Crystal record: ScMoFe4 (F-43m)

ScMoFe4 was built from ScMoCr4 (F-43m) by replacing Cr by Fe.

Method
Our DFT code relaxed the cell in r2SCAN, with our DFT code's soft PAW datasets, plane waves to 500 eV, Gaussian smearing of 0.1 eV. That geometry also served for AM05+SOC (VASP). A copy was also relaxed with PBEsol (our DFT code) and the machine-learned potential PET-OMat-S.

Computing times, on virtual CPUs of a shared AMD EPYC server
Method | k-points | One run
r2SCAN (our DFT code) | 9×9×9 | 69 s on 1 CPU
r2SCAN (VASP) | 9×9×9 | not given
PBEsol (our DFT code) | 9×9×9 | 50 s on 1 CPU
AM05+SOC (VASP) | 9×9×9 | not given
r2SCAN+rVV10 (VASP) | 9×9×9 | not given
OFR2 (VASP) | 9×9×9 | not given
PET-OMat-S | n/a | under 1 s on 1 CPU
One run is the wall time to compute the 6-atom cell from scratch, at fixed geometry with those k-points, plus any analysis of its bands, orbitals and charges, which differs between methods.

r2SCAN tends to overstate a metal's moments. The density of states is a broadened average over interpolated bands, and can be 20% or more from the value at the Fermi level itself. The spins were started parallel, and another order may lie lower.

Structure
{"space_group": "F-43m (No. 216)", "abc_angstrom": [6.901, 6.901, 6.901], "angles": [90, 90, 90], "sites": [["Sc", "4a", 0, 0, 0], ["Fe", "16e", 0.1248, 0.1248, 0.6248], ["Mo", "4c", 0.25, 0.25, 0.25]]}

Properties
Property | Method and value
Formation energy (eV/atom) | PBEsol gives −0.095, PET-OMat-S gives −0.056
Spin moment per atom (μB) | PBEsol gives 0.80, AM05+SOC gives 1.08
Volume per atom (Å³) | PBEsol gives 12.54, PET-OMat-S gives 13.06
Bulk modulus (GPa) | PBEsol gives 126, PET-OMat-S gives 112
Density of states at E_F (states/eV per atom) | PBEsol gives 1.48, AM05+SOC gives 1.45
Shear modulus (GPa) | PBEsol gives 81, PET-OMat-S gives 61

LDA in the program GPAW has no result, as it didn't converge within the allowed steps. The hybrid HSE06 in our DFT code has no result, as its electronic state failed the program's own checks.

Stability
At 0 K, r2SCAN finds no imaginary vibration at the zone centre. In r2SCAN it is unstable against its elements.